Relaxed structures: Zr4N

One point defect at a time was put into Zr4N: N vacancy; Zr vacancy (12-fold site). The perfect cell has 40 atoms. Its lattice was held, and the atoms relaxed.

Zr4N (Pm-3m), relaxed in vdW-DF3-opt2 (Quantum ESPRESSO):
{"group": "Pm-3m", "cell": {"a": 4.531}, "sites": [["N", "1b", 0.5, 0.5, 0.5], ["Zr", "1a", 0, 0, 0], ["Zr", "3c", 0, 0.5, 0.5]]}

Zr4N (Pm-3m), relaxed in r2SCAN+SOC (our DFT code):
{"group": "Pm-3m", "cell": {"a": 4.56}, "sites": [["N", "1b", 0.5, 0.5, 0.5], ["Zr", "1a", 0, 0, 0], ["Zr", "3c", 0, 0.5, 0.5]]}

A neutral N vacancy in Zr4N (Pm-3m), 40-atom cell, relaxed in r2SCAN (our DFT code):
{"group": "Pm-3m", "cell": {"a": 9.119}, "sites": [["N", "1b", 0.5, 0.5, 0.5], ["N", "3c", 0, 0.5, 0.5], ["N", "3d", 0, 0, 0.5], ["Zr", "6e", 0, 0, 0.2559], ["Zr", "6f", 0.2493, 0.5, 0.5], ["Zr", "8g", 0.2472, 0.2472, 0.2472], ["Zr", "12h", 0, 0.2509, 0.5]]}

A neutral N vacancy in Zr4N (Pm-3m), 40-atom cell, relaxed in PBEsol (our DFT code):
{"group": "Pm-3m", "cell": {"a": 9.018}, "sites": [["N", "1b", 0.5, 0.5, 0.5], ["N", "3c", 0, 0.5, 0.5], ["N", "3d", 0, 0, 0.5], ["Zr", "6e", 0, 0, 0.2551], ["Zr", "6f", 0.2497, 0.5, 0.5], ["Zr", "8g", 0.2474, 0.2474, 0.2474], ["Zr", "12h", 0, 0.251, 0.5]]}

A neutral N vacancy in Zr4N (Pm-3m), 40-atom cell, relaxed in vdW-DF3-opt2 (Quantum ESPRESSO):
{"group": "Pm-3m", "cell": {"a": 9.062}, "sites": [["N", "1b", 0.5, 0.5, 0.5], ["N", "3c", 0, 0.5, 0.5], ["N", "3d", 0, 0, 0.5], ["Zr", "6e", 0, 0, 0.2543], ["Zr", "6f", 0.2497, 0.5, 0.5], ["Zr", "8g", 0.2475, 0.2475, 0.2475], ["Zr", "12h", 0, 0.251, 0.5]]}

A neutral N vacancy in Zr4N (Pm-3m), 40-atom cell, relaxed in r2SCAN+SOC (our DFT code):
{"group": "Pm-3m", "cell": {"a": 9.12}, "sites": [["N", "1b", 0.5, 0.5, 0.5], ["N", "3c", 0, 0.5, 0.5], ["N", "3d", 0, 0, 0.5], ["Zr", "6e", 0, 0, 0.2559], ["Zr", "6f", 0.2493, 0.5, 0.5], ["Zr", "8g", 0.2471, 0.2471, 0.2471], ["Zr", "12h", 0, 0.2509, 0.5]]}

A neutral Zr vacancy (12-fold site) in Zr4N (Pm-3m), 40-atom cell, relaxed in r2SCAN (our DFT code):
{"group": "Pm-3m", "cell": {"a": 9.119}, "sites": [["N", "8g", 0.2473, 0.2473, 0.2473], ["Zr", "1b", 0.5, 0.5, 0.5], ["Zr", "3c", 0, 0.5, 0.5], ["Zr", "3d", 0, 0, 0.5], ["Zr", "12i", 0, 0.2521, 0.2521], ["Zr", "12j", 0.2509, 0.2509, 0.5]]}

A neutral Zr vacancy (12-fold site) in Zr4N (Pm-3m), 40-atom cell, relaxed in PBEsol (our DFT code):
{"group": "Pm-3m", "cell": {"a": 9.018}, "sites": [["N", "8g", 0.2478, 0.2478, 0.2478], ["Zr", "1b", 0.5, 0.5, 0.5], ["Zr", "3c", 0, 0.5, 0.5], ["Zr", "3d", 0, 0, 0.5], ["Zr", "12i", 0, 0.2516, 0.2516], ["Zr", "12j", 0.2509, 0.2509, 0.5]]}

A neutral Zr vacancy (12-fold site) in Zr4N (Pm-3m), 40-atom cell, relaxed in vdW-DF3-opt2 (Quantum ESPRESSO):
{"group": "Pm-3m", "cell": {"a": 9.062}, "sites": [["N", "8g", 0.2478, 0.2478, 0.2478], ["Zr", "1b", 0.5, 0.5, 0.5], ["Zr", "3c", 0, 0.5, 0.5], ["Zr", "3d", 0, 0, 0.5], ["Zr", "12i", 0, 0.2516, 0.2516], ["Zr", "12j", 0.2509, 0.2509, 0.5]]}

A neutral Zr vacancy (12-fold site) in Zr4N (Pm-3m), 40-atom cell, relaxed in r2SCAN+SOC (our DFT code):
{"group": "Pm-3m", "cell": {"a": 9.12}, "sites": [["N", "8g", 0.2473, 0.2473, 0.2473], ["Zr", "1b", 0.5, 0.5, 0.5], ["Zr", "3c", 0, 0.5, 0.5], ["Zr", "3d", 0, 0, 0.5], ["Zr", "12i", 0, 0.2521, 0.2521], ["Zr", "12j", 0.2509, 0.2509, 0.5]]}
